ZrIrAuAl (F-43m)

This crystal was derived from ZrIrCuAl (F-43m) by replacing Cu by Au.

How was it computed?
Our DFT code relaxed the cell in PBEsol, with our DFT code's soft PAW datasets, plane waves to 420 eV, Gaussian smearing of 0.1 eV. A copy was also relaxed with the hybrid HSE06 (our DFT code), the machine-learned potential SevenNet-l3i5 and mBEEF (VASP).

Computing times, on virtual CPUs of a shared AMD EPYC server
Method | k-points | One run
PBEsol (our DFT code) | 11×11×11 | 25 s on 1 CPU
mBEEF (VASP) | 11×11×11 | not given
r2SCAN (our DFT code) | 11×11×11 | 21 s on 1 CPU
HSE06 (our DFT code) | 9×9×9 | 52 s on 4 CPUs
HSE12s (our DFT code) | 9×9×9 | 59 s on 4 CPUs
SevenNet-l3i5 | n/a | under 1 s on 1 CPU
One run is the wall time to compute the 4-atom cell from scratch, at fixed geometry with those k-points, plus any analysis of its bands, orbitals and charges, which differs between methods.

A machine-learned potential finds that this structure, once disturbed, distorts and gains at least 60 meV per atom. PBEsol: This metal's shear constants change too much with the k-mesh or smearing to give. The Fermi velocity is from interpolated bands, which at times puts it 10 to 20% too low. HSE06 tends to make a metal's bands too wide and its moments too large, so a GGA is often nearer to measurement. mBEEF is a meta-GGA that was fitted to molecules, solids and adsorption together. The density of states is a broadened average over interpolated bands, and can be 20% or more from the value at the Fermi level itself.

Where are the atoms?
Cubic, F-43m (No. 216), with a = 6.444 Å
Al 4b (0, 0, 1/2)
Au 4d (1/4, 1/4, 3/4)
Zr 4a (0, 0, 0)
Ir 4c (1/4, 1/4, 1/4)

What does the calculation predict?
Property | PBEsol | HSE06 | SevenNet-l3i5 | mBEEF
Formation energy (eV/atom) | −0.624 | −0.701 | −0.591 | −0.755
Volume per atom (Å³) | 16.72 | 16.90 | 16.95 | 16.58
Density of states at E_F (states/eV per atom) | 0.59 | 0.46 | n/a | 0.54
Highest phonon at Γ (cm⁻¹) | 235 | 236 | 214 | n/a
Mean Fermi velocity (10⁵ m/s) | 4.7 | 5.8 | n/a | 5.2

It has no band gap in PBEsol, and the states at the Fermi level are mainly Zr d and Ir d. It has none in HSE06 or HSE12s either.

What is known of its stability?
At 0 K, PBEsol finds it unstable against strain.